Relaxed structures from a DFT study of Y on B's site in BN (F-43m)

They can include metastable forms and reference structures, such as a clean host or a free molecule. Learned potentials proposed many of the starting structures, and made any amorphous part.

A periodic cell (B63N64Y), relaxed in r2SCAN:
128
Lattice="-7.2194 0 7.2194 0 7.2194 7.2194 -7.2194 7.2194 0" pbc="T T T"
Y -7.22 7.218 0.035
B -1.805 3.61 1.804
B -3.609 5.414 1.804
N -2.706 2.705 2.703
N -4.514 4.512 2.703
N -6.325 6.323 2.702
N -8.115 8.113 2.702
B -1.806 1.804 3.61
B -3.61 3.609 3.608
B 0 3.61 3.611
B -5.415 5.413 3.61
B -7.22 7.219 3.612
B -3.609 7.219 3.61
B -5.407 9.031 3.625
N -4.513 2.706 4.51
N -6.316 4.512 4.51
N -2.707 4.512 4.51
N -8.123 6.315 4.512
N -4.514 6.314 4.51
N -9.926 8.123 4.51
N -6.317 8.122 4.513
N -8.124 9.924 4.51
B -3.608 1.805 5.413
B -5.414 3.611 5.413
B -1.806 3.607 5.413
B -7.219 5.414 5.414
B -3.612 5.413 5.413
B -9.024 7.219 5.414
B -5.416 7.217 5.415
B -7.221 9.023 5.415
B -3.622 9.029 5.408
B -5.41 10.816 5.408
N -6.322 2.706 6.32
N -8.123 4.513 6.314
N -4.514 4.512 6.312
N -9.925 6.316 6.314
N -6.318 6.316 6.315
N -2.708 6.32 6.32
N -11.731 8.117 6.32
N -8.122 8.12 6.315
N -4.515 8.121 6.314
N -9.926 9.925 6.313
N -6.317 9.924 6.315
N -8.118 11.73 6.32
B -7.218 3.612 7.218
B -3.611 3.608 7.22
B -9.024 5.414 7.219
B -5.415 5.413 7.218
B -10.826 7.22 7.218
B -7.22 7.218 7.219
B -3.613 7.217 7.218
B -9.024 9.023 7.218
B -5.416 9.022 7.22
B -7.222 10.825 7.218
B -3.61 10.828 7.218
B -12.576 9.081 7.256
B -9.083 12.575 7.256
N -8.115 2.705 8.114
N -9.926 4.512 8.121
N -6.316 4.513 8.121
N -11.733 6.323 8.114
N -8.122 6.316 8.119
N -4.515 6.314 8.12
N -9.925 8.122 8.12
N -6.318 8.12 8.12
N -2.707 8.114 8.113
N -8.124 9.924 8.121
N -4.513 9.925 8.121
N -11.689 9.968 8.123
N -9.971 11.687 8.123
N -6.325 11.731 8.113
N -13.295 8.362 8.354
N -8.364 13.295 8.353
B -7.22 5.414 9.023
B -9.024 7.218 9.023
B -5.415 7.219 9.023
B -10.815 9.031 9.032
B -7.219 9.023 9.023
B -3.611 9.023 9.023
B -12.626 10.843 9.032
B -9.033 10.814 9.032
B -5.415 10.827 9.023
B -10.844 12.625 9.032
B -12.575 7.261 9.081
B -14.396 9.083 9.081
B -7.263 12.573 9.08
B -9.084 14.395 9.08
N -8.124 4.511 9.923
N -9.927 6.314 9.923
N -6.316 6.315 9.923
N -8.123 8.122 9.923
N -4.513 8.123 9.923
N -9.927 9.926 9.927
N -6.316 9.925 9.923
N -11.732 11.73 9.927
N -11.689 8.124 9.968
N -13.534 9.968 9.968
N -8.125 11.687 9.968
N -9.97 13.533 9.968
B -9.025 5.413 10.825
B -7.22 7.219 10.825
B -3.611 7.218 10.83
B -9.031 9.03 10.817
B -5.415 9.024 10.826
B -10.83 10.828 10.831
B -7.221 10.827 10.83
B -12.628 12.627 10.817
B -9.032 12.625 10.844
N -8.119 6.32 11.726
N -9.966 8.122 11.691
N -6.321 8.117 11.726
N -11.731 9.927 11.732
N -8.123 9.964 11.691
N -13.536 11.692 11.691
N -9.928 11.73 11.731
N -11.693 13.534 11.691
B -9.076 7.256 12.579
B -7.258 9.074 12.579
B -9.031 10.84 12.627
B -14.401 12.582 12.579
B -10.818 12.627 12.627
B -12.583 14.4 12.58
N -8.343 8.34 13.306
N -13.317 13.317 13.306
N -9.965 9.964 13.533
N -11.694 11.692 13.533
B -9.077 9.076 14.395
B -12.582 12.58 14.395

A periodic cell (B63N64Y, charge +2), relaxed in r2SCAN:
128
Lattice="-7.2194 0 7.2194 0 7.2194 7.2194 -7.2194 7.2194 0" pbc="T T T"
Y -7.256 7.15 0.252
N -2.707 2.708 2.693
N -4.516 4.519 2.692
N -6.343 6.331 2.674
N -8.114 8.1 2.675
B -3.629 0.013 3.62
B -1.814 1.816 3.601
B -7.213 3.591 3.624
B -3.61 3.614 3.598
B -0.01 3.621 3.615
B -5.409 5.409 3.602
B -7.225 7.219 3.612
B -3.6 7.213 3.619
B -5.406 9.035 3.634
N -4.508 2.714 4.497
N -6.317 4.518 4.5
N -2.71 4.515 4.5
N -8.127 6.316 4.506
N -4.519 6.316 4.501
N -9.923 8.126 4.498
N -6.321 8.121 4.505
N -8.125 9.925 4.502
B -3.6 1.815 5.394
B -9.025 3.612 5.415
B -5.409 3.621 5.395
B -1.811 3.609 5.394
B -10.823 5.414 5.412
B -7.219 5.417 5.413
B -3.617 5.413 5.396
B -9.025 7.224 5.412
B -5.42 7.217 5.413
B -7.225 9.023 5.412
B -3.618 9.021 5.416
B -5.416 10.819 5.413
N -6.304 2.724 6.304
N -8.121 4.515 6.312
N -4.512 4.516 6.303
N -9.926 6.321 6.311
N -6.319 6.317 6.311
N -2.714 6.31 6.319
N -11.717 8.136 6.302
N -8.124 8.123 6.311
N -4.518 8.118 6.315
N -9.925 9.933 6.303
N -6.324 9.926 6.314
N -8.131 11.734 6.32
B -5.339 1.884 7.183
B -7.211 3.624 7.209
B -3.618 3.606 7.18
B -1.902 5.327 7.206
B -9.022 5.419 7.217
B -5.42 5.417 7.214
B -10.815 7.232 7.207
B -7.221 7.22 7.216
B -3.626 7.212 7.214
B -9.025 9.023 7.213
B -5.422 9.021 7.218
B -7.23 10.819 7.214
B -3.61 10.826 7.22
N -8.109 2.712 8.109
N -9.926 4.515 8.116
N -6.313 4.516 8.119
N -11.732 6.334 8.108
N -8.121 6.32 8.117
N -4.518 6.311 8.122
N -9.925 8.128 8.119
N -6.321 8.123 8.118
N -2.709 8.103 8.115
N -8.13 9.924 8.12
N -4.518 9.927 8.117
N -11.684 9.978 8.14
N -6.342 11.741 8.112
N -9.994 11.666 8.152
N -13.242 8.42 8.301
N -8.482 13.197 8.387
B -9.028 3.619 9.022
B -5.409 3.639 9.033
B -10.82 5.415 9.021
B -7.222 5.42 9.021
B -3.656 5.4 9.041
B -9.021 7.219 9.021
B -5.422 7.222 9.021
B -10.801 9.033 9.033
B -7.221 9.02 9.022
B -3.619 9.03 9.021
B -9.041 10.784 9.042
B -5.413 10.826 9.023
B -7.189 1.901 9.061
B -1.924 7.183 9.095
B -12.536 7.26 9.067
B -7.267 12.518 9.103
N -8.123 4.515 9.92
N -9.927 6.319 9.921
N -6.317 6.318 9.923
N -8.123 8.123 9.924
N -4.513 8.125 9.918
N -9.929 9.916 9.943
N -6.318 9.93 9.918
N -11.743 11.73 9.942
N -11.69 8.139 9.968
N -13.522 9.967 9.965
N -8.15 11.668 9.985
N -9.993 13.51 9.986
B -9.025 5.417 10.82
B -5.418 5.418 10.825
B -7.216 7.224 10.821
B -9.021 9.021 10.829
B -5.413 9.03 10.816
B -10.834 10.824 10.84
B -9.046 12.614 10.866
N -8.12 6.322 11.723
N -9.95 8.12 11.712
N -6.311 8.13 11.715
N -11.732 9.925 11.742
N -8.119 9.947 11.713
N -13.538 11.706 11.709
N -9.934 11.723 11.745
N -11.706 13.538 11.705
B -7.195 5.398 12.582
B -9.044 7.245 12.592
B -5.375 7.217 12.579
B -7.228 9.055 12.591
N -13.356 13.399 13.342
N -8.252 8.278 13.369
N -9.952 9.948 13.537
N -11.707 11.703 13.534
B -9.054 9.064 14.397
B -12.583 12.601 14.391

A periodic cell (B63N64Y, charge +2, atomic moments summing to 1.9 μB), relaxed in r2SCAN:
128
Lattice="-7.2194 0 7.2194 0 7.2194 7.2194 -7.2194 7.2194 0" pbc="T T T"
B -3.614 3.612 0.016
Y -7.242 7.263 0.147
B -3.617 1.807 1.811
B -5.411 3.602 1.808
B -1.81 3.615 1.812
B -3.604 5.409 1.808
N -2.705 2.703 2.699
N -4.513 4.511 2.699
N -6.329 6.329 2.683
N -8.106 8.106 2.683
B -3.616 0.002 3.615
B -5.407 1.807 3.6
B -1.809 1.807 3.607
B -7.206 3.604 3.611
B -3.609 3.608 3.605
B -0.005 3.616 3.618
B -9.035 5.405 3.633
B -5.409 5.408 3.604
B -1.809 5.406 3.6
B -7.219 7.217 3.615
B -3.604 7.204 3.614
B -5.405 9.034 3.636
N -4.51 2.706 4.503
N -6.314 4.514 4.503
N -2.708 4.508 4.504
N -8.122 6.314 4.507
N -4.516 6.312 4.504
N -9.922 8.121 4.503
N -6.316 8.12 4.508
N -8.123 9.92 4.503
B -3.599 1.809 5.4
B -9.028 3.631 5.408
B -5.404 3.617 5.398
B -1.81 3.598 5.402
B -10.818 5.415 5.411
B -7.216 5.417 5.413
B -3.619 5.403 5.4
B -9.021 7.221 5.414
B -5.419 7.214 5.414
B -1.86 7.213 5.353
B -7.223 9.02 5.415
B -3.633 9.026 5.409
B -5.417 10.816 5.412
N -6.314 2.71 6.316
N -8.121 4.513 6.312
N -4.514 4.511 6.306
N -9.925 6.317 6.313
N -6.317 6.315 6.312
N -2.713 6.31 6.316
N -11.725 8.124 6.315
N -8.121 8.12 6.312
N -4.515 8.119 6.312
N -9.926 9.923 6.306
N -6.319 9.923 6.313
N -8.127 11.722 6.315
B -7.213 3.624 7.214
B -3.608 3.608 7.199
B -9.021 5.418 7.219
B -5.417 5.415 7.214
B -10.815 7.224 7.215
B -7.22 7.218 7.217
B -3.626 7.21 7.214
B -9.022 9.02 7.214
B -5.42 9.019 7.22
B -12.545 9.103 7.222
B -7.226 10.814 7.215
B -9.103 12.545 7.224
N -8.107 2.703 8.11
N -9.925 4.51 8.12
N -6.314 4.513 8.12
N -11.731 6.327 8.113
N -8.121 6.316 8.118
N -4.515 6.312 8.119
N -9.924 8.123 8.12
N -6.318 8.119 8.118
N -2.705 8.106 8.11
N -8.125 9.922 8.12
N -4.512 9.923 8.12
N -11.681 9.976 8.132
N -9.979 11.677 8.131
N -6.328 11.729 8.113
N -8.405 13.244 8.342
N -13.235 8.411 8.355
B -5.402 3.638 9.034
B -7.221 5.417 9.021
B -3.637 5.401 9.033
B -9.021 7.216 9.02
B -5.418 7.218 9.021
B -10.8 9.034 9.031
B -7.219 9.019 9.02
B -9.036 10.8 9.03
B -12.545 7.249 9.085
B -14.398 9.108 9.091
B -7.253 12.546 9.08
B -9.108 14.394 9.086
N -8.122 4.51 9.921
N -9.925 6.312 9.922
N -6.317 6.315 9.925
N -8.124 8.121 9.924
N -4.512 8.12 9.921
N -9.926 9.925 9.933
N -6.315 9.923 9.921
N -11.735 11.733 9.935
N -11.683 8.136 9.972
N -13.523 9.972 9.97
N -8.136 11.684 9.969
N -9.972 13.523 9.968
B -5.413 5.412 10.823
B -7.22 7.217 10.817
B -9.029 9.027 10.811
B -10.831 10.83 10.835
N -8.12 6.317 11.725
N -9.959 8.13 11.701
N -6.319 8.117 11.725
N -11.733 9.929 11.736
N -8.132 9.956 11.701
N -13.537 11.702 11.706
N -9.93 11.731 11.736
N -11.703 13.535 11.705
B -7.217 9.076 12.57
B -14.423 12.586 12.588
B -12.587 14.418 12.584
N -8.35 8.343 13.288
N -13.363 13.359 13.346
N -9.957 9.956 13.521
N -11.703 11.703 13.53
B -9.085 9.08 14.43
B -12.592 12.588 14.417

A periodic cell (B63N64Y, charge +1, atomic moments summing to 1 μB), relaxed in r2SCAN:
128
Lattice="-7.2194 0 7.2194 0 7.2194 7.2194 -7.2194 7.2194 0" pbc="T T T"
Y -7.222 7.215 0.224
N -2.708 2.706 2.696
N -4.516 4.514 2.696
N -6.333 6.33 2.683
N -8.111 8.108 2.683
B -1.813 1.811 3.605
B -3.612 3.61 3.604
B -0.005 3.621 3.617
B -5.411 5.409 3.605
B -7.222 7.219 3.613
B -3.601 7.217 3.618
B -5.405 9.036 3.635
N -4.513 2.709 4.502
N -6.316 4.514 4.503
N -2.711 4.511 4.501
N -8.125 6.316 4.507
N -4.517 6.314 4.503
N -9.927 8.125 4.502
N -6.319 8.122 4.507
N -8.127 9.924 4.502
B -3.607 1.809 5.403
B -9.028 3.617 5.412
B -5.412 3.615 5.403
B -1.812 3.605 5.402
B -10.823 5.413 5.411
B -7.218 5.415 5.413
B -3.618 5.41 5.403
B -9.026 7.223 5.413
B -5.418 7.216 5.413
B -7.226 9.023 5.413
B -3.62 9.025 5.412
B -5.416 10.821 5.411
N -6.312 2.712 6.313
N -8.121 4.514 6.312
N -4.515 4.513 6.305
N -9.927 6.32 6.312
N -6.319 6.316 6.312
N -2.715 6.31 6.314
N -11.728 8.129 6.313
N -8.125 8.122 6.312
N -4.517 8.119 6.313
N -9.929 9.927 6.304
N -6.323 9.925 6.312
N -8.131 11.728 6.314
B -5.334 1.887 7.219
B -7.213 3.619 7.213
B -3.613 3.609 7.202
B -1.892 5.33 7.22
B -9.024 5.417 7.218
B -5.417 5.415 7.215
B -10.822 7.228 7.212
B -7.222 7.219 7.217
B -3.622 7.21 7.213
B -9.027 9.024 7.214
B -5.42 9.021 7.218
B -7.231 10.82 7.213
B -3.612 10.829 7.216
N -8.109 2.707 8.111
N -9.928 4.513 8.117
N -6.314 4.515 8.12
N -11.734 6.332 8.111
N -8.123 6.318 8.117
N -4.517 6.312 8.12
N -9.926 8.127 8.12
N -6.32 8.121 8.117
N -2.709 8.106 8.111
N -8.129 9.924 8.12
N -4.516 9.925 8.117
N -11.68 9.98 8.129
N -9.984 11.676 8.129
N -6.335 11.733 8.111
N -13.234 8.426 8.353
N -8.435 13.228 8.359
B -9.028 3.615 9.022
B -5.403 3.638 9.034
B -10.826 5.414 9.022
B -7.222 5.418 9.022
B -3.641 5.401 9.035
B -9.024 7.219 9.022
B -5.42 7.219 9.022
B -10.804 9.037 9.034
B -7.222 9.021 9.022
B -3.617 9.025 9.022
B -9.041 10.8 9.035
B -5.415 10.824 9.022
B -12.541 7.26 9.084
B -14.4 9.119 9.084
B -7.262 12.538 9.087
B -9.123 14.399 9.087
N -8.126 4.512 9.92
N -9.929 6.316 9.92
N -6.318 6.316 9.922
N -8.125 8.123 9.922
N -4.515 8.123 9.92
N -9.927 9.924 9.934
N -6.318 9.927 9.92
N -11.737 11.734 9.934
N -11.685 8.134 9.972
N -13.527 9.975 9.971
N -8.137 11.681 9.973
N -9.98 13.524 9.973
B -9.027 5.415 10.821
B -5.416 5.413 10.824
B -7.221 7.22 10.822
B -3.625 7.222 10.838
B -9.028 9.025 10.824
B -5.417 9.024 10.821
B -10.832 10.828 10.837
B -7.219 10.816 10.838
B -9.04 12.621 10.856
N -8.124 6.317 11.719
N -9.956 8.12 11.703
N -6.319 8.122 11.719
N -11.733 9.928 11.737
N -8.122 9.952 11.704
N -13.541 11.705 11.703
N -9.931 11.729 11.737
N -11.707 13.538 11.703
B -9.059 7.243 12.584
B -7.245 9.056 12.586
B -14.417 12.602 12.584
B -12.603 14.415 12.585
N -8.291 8.288 13.34
N -13.37 13.371 13.339
N -9.957 9.954 13.534
N -11.706 11.703 13.534
B -9.067 9.065 14.39
B -12.594 12.594 14.389

A periodic cell (B139N140Y), relaxed in r2SCAN:
280
Lattice="0 -10.829 -7.2194 10.829 7.2194 0 7.2194 0 10.829" pbc="T T T"
N 2.77 -8.063 -6.308
N 1.14 -9.689 -6.079
N 9.688 -4.749 -6.08
B 3.638 -9.012 -5.396
B 1.823 -7.191 -5.401
B 5.417 -7.221 -5.408
B 7.194 -5.429 -5.397
B 8.958 -3.657 -5.35
B 10.877 -1.737 -5.349
N 0.911 -8.059 -4.452
N 4.524 -8.117 -4.498
N 2.721 -6.305 -4.506
N 6.308 -6.324 -4.499
N 4.521 -4.51 -4.514
N 8.063 -4.519 -4.45
N 6.319 -2.704 -4.514
N 9.93 -2.712 -4.509
N 2.766 -9.919 -4.449
B 1.817 -9.006 -3.58
B 3.616 -7.213 -3.602
B 7.215 -7.227 -3.598
B 1.811 -5.413 -3.611
B 5.412 -5.414 -3.603
B 9.008 -5.43 -3.579
B 3.62 -3.614 -3.617
B 7.195 -3.61 -3.585
B 10.826 -3.608 -3.603
B 9.022 -1.801 -3.608
B 10.83 0.029 -3.584
N 2.713 -8.108 -2.694
N 6.319 -8.124 -2.698
N 4.515 -6.314 -2.704
N 8.114 -6.326 -2.691
N 2.72 -4.521 -2.714
N 6.307 -4.511 -2.693
N 9.922 -4.514 -2.7
N 4.528 -2.715 -2.716
N 8.118 -2.704 -2.701
N 11.728 -2.702 -2.704
N 6.32 -0.902 -2.709
N 9.922 -0.896 -2.702
N 8.119 0.902 -2.709
N 11.732 0.921 -2.692
B 3.608 -9.019 -1.802
B 5.415 -7.214 -1.806
B 3.615 -5.417 -1.803
B 7.216 -5.411 -1.8
B 10.827 -5.417 -1.801
B 1.821 -3.635 -1.818
B 5.418 -3.613 -1.801
B 9.022 -3.607 -1.801
B 12.626 -3.608 -1.808
B 3.64 -1.821 -1.82
B 7.219 -1.802 -1.802
B 10.824 -1.799 -1.804
B 5.418 -0.002 -1.806
B 9.02 0.003 -1.802
B 12.632 0.012 -1.797
B 7.217 1.802 -1.806
B 10.827 1.812 -1.799
N 1.139 -1.14 -1.139
N 4.505 -8.109 -0.91
N 8.125 -8.124 -0.9
N 2.705 -6.308 -0.9
N 6.318 -6.304 -0.912
N 9.927 -6.32 -0.899
N 4.525 -4.522 -0.901
N 8.122 -4.51 -0.9
N 11.728 -4.512 -0.902
N 2.768 -2.766 -0.909
N 6.318 -2.707 -0.899
N 9.925 -2.704 -0.901
N 13.518 -2.703 -0.917
N 4.518 -0.907 -0.904
N 8.12 -0.9 -0.9
N 11.725 -0.895 -0.903
N 6.316 0.899 -0.902
N 9.922 0.905 -0.9
N 8.116 2.701 -0.903
N 11.732 2.709 -0.9
N 9.931 4.508 -0.895
B 5.401 -9.008 -0.025
B 3.602 -7.209 -0.003
B 7.219 -7.195 -0.023
B 5.418 -5.411 -0.003
B 9.027 -5.412 0.001
B 12.631 -5.417 -0.001
B 3.634 -3.634 0
B 7.221 -3.608 0.002
B 10.827 -3.608 -0.002
B 14.411 -3.607 -0.026
B 1.869 -1.871 -0.047
B 5.417 -1.807 0.003
B 9.022 -1.803 0.001
B 12.623 -1.799 -0.007
Y 0.003 0 0.004
B 3.616 -0.003 0.003
B 7.217 -0.002 0.003
B 10.823 0.005 0.001
B 5.41 1.797 0.002
B 9.018 1.803 0.003
B 12.631 1.81 0.004
B 7.193 3.582 0.004
B 10.826 3.606 0.003
B 8.958 5.349 0.049
N 6.31 -8.061 0.845
N 15.281 -2.697 0.842
N 4.503 -6.301 0.895
N 8.125 -6.312 0.9
N 11.731 -6.319 0.9
N 2.705 -4.51 0.906
N 6.319 -4.511 0.903
N 9.928 -4.51 0.901
N 13.53 -4.513 0.897
N 4.517 -2.71 0.906
N 8.123 -2.706 0.904
N 11.728 -2.704 0.899
N 2.709 -0.898 0.898
N 6.317 -0.904 0.906
N 9.924 -0.9 0.903
N 13.519 -0.889 0.893
N 4.514 0.899 0.908
N 8.118 0.899 0.906
N 11.724 0.908 0.903
N 6.302 2.689 0.907
N 9.92 2.703 0.908
N 8.061 4.451 0.913
N 11.722 4.511 0.899
B 7.172 -8.961 1.74
B 16.178 -3.562 1.739
B 5.399 -7.189 1.789
B 9.027 -7.219 1.804
B 7.222 -5.412 1.804
B 10.832 -5.413 1.801
B 5.417 -3.61 1.808
B 9.026 -3.609 1.804
B 12.632 -3.608 1.8
B 3.611 -1.807 1.809
B 7.22 -1.806 1.808
B 10.828 -1.802 1.803
B 14.409 -1.787 1.787
B 5.415 -0.005 1.811
B 9.022 -0.001 1.808
B 12.623 0.01 1.803
B 7.212 1.793 1.812
B 10.824 1.806 1.809
B 14.431 1.814 1.806
B 9.006 3.58 1.824
B 12.63 3.611 1.808
B 1.87 0.048 1.873
B 10.778 5.349 1.873
N 6.081 -9.691 2.47
N 8.117 -8.12 2.712
N 6.315 -6.311 2.703
N 9.933 -6.313 2.704
N 4.509 -4.509 2.708
N 8.125 -4.512 2.706
N 11.734 -4.51 2.703
N 15.337 -4.506 2.712
N 6.319 -2.709 2.71
N 9.929 -2.707 2.705
N 13.532 -2.702 2.701
N 4.517 -0.906 2.715
N 8.122 -0.905 2.71
N 11.729 -0.899 2.705
N 15.282 -0.84 2.696
N 6.315 0.896 2.715
N 9.924 0.9 2.711
N 13.519 0.92 2.706
N 8.111 2.69 2.721
N 11.726 2.707 2.713
N 13.532 4.514 2.708
N 11.722 6.323 2.713
N 9.914 4.453 2.771
B 7.221 -7.214 3.607
B 10.858 -7.195 3.612
B 5.412 -5.411 3.609
B 9.03 -5.414 3.605
B 12.641 -5.41 3.608
B 7.222 -3.612 3.609
B 10.834 -3.609 3.605
B 14.435 -3.607 3.608
B 5.416 -1.809 3.613
B 9.027 -1.807 3.609
B 12.635 -1.801 3.605
B 16.178 -1.738 3.559
B 3.634 0.001 3.64
B 7.22 -0.005 3.615
B 10.829 0 3.61
B 14.413 0.028 3.604
B 5.422 1.803 3.622
B 9.022 1.794 3.62
B 12.627 1.811 3.611
B 10.822 3.584 3.638
B 14.436 3.611 3.611
B 12.632 5.413 3.614
B 9.092 -8.96 3.658
N 8.127 -6.315 4.509
N 11.75 -6.303 4.513
N 6.317 -4.513 4.509
N 9.934 -4.514 4.506
N 13.538 -4.511 4.513
N 4.51 -2.71 4.512
N 8.125 -2.711 4.51
N 11.737 -2.707 4.505
N 15.339 -2.711 4.503
N 6.319 -0.907 4.516
N 9.93 -0.905 4.51
N 13.536 -0.897 4.508
N 17.152 -0.898 4.504
N 4.527 0.903 4.532
N 8.122 0.895 4.519
N 11.731 0.902 4.513
N 15.337 0.909 4.511
N 9.925 2.69 4.531
N 13.534 2.71 4.513
N 11.73 4.508 4.52
N 13.536 6.314 4.518
B 7.221 -5.419 5.408
B 10.841 -5.407 5.413
B 5.413 -3.612 5.412
B 9.03 -3.617 5.404
B 12.639 -3.607 5.412
B 7.221 -1.811 5.413
B 10.839 -1.807 5.404
B 14.44 -1.802 5.411
B 5.42 -0.002 5.423
B 9.028 -0.005 5.416
B 12.64 0 5.408
B 16.242 0.003 5.413
B 7.222 1.802 5.421
B 10.829 1.798 5.421
B 14.438 1.808 5.415
B 9.024 3.602 5.425
B 12.634 3.608 5.419
B 14.437 5.41 5.416
N 8.126 -4.528 6.299
N 6.316 -2.713 6.311
N 9.94 -2.718 6.3
N 8.127 -0.909 6.313
N 11.75 -0.904 6.3
N 15.343 -0.903 6.313
N 6.318 0.903 6.319
N 9.932 0.897 6.317
N 13.539 0.903 6.315
N 17.143 0.907 6.317
N 11.732 2.705 6.321
N 15.339 2.709 6.317
N 13.536 4.51 6.319
N 15.338 6.314 6.315
B 7.222 -3.637 7.193
B 9.043 -1.823 7.19
B 12.643 -1.805 7.212
B 7.222 -0.003 7.216
B 10.857 -0.007 7.194
B 14.44 0 7.217
B 9.027 1.8 7.222
B 12.637 1.805 7.219
B 16.239 1.806 7.219
B 10.829 3.607 7.221
B 14.439 3.61 7.221
B 16.243 5.412 7.218
N 8.132 -2.769 8.062
N 6.323 -0.898 8.119
N 9.989 -0.915 8.063
N 8.118 0.893 8.121
N 11.739 0.901 8.118
N 9.926 2.703 8.124
N 13.538 2.707 8.12
N 17.143 2.704 8.12
N 15.342 4.513 8.123
B 7.268 -1.871 8.959
B 9.091 -0.051 8.959
B 10.833 1.803 9.024
B 12.635 3.608 9.021
B 16.241 3.608 9.024
B 14.437 5.414 9.022
N 9.931 0.893 9.933
N 11.737 2.707 9.925
N 13.533 4.509 9.924
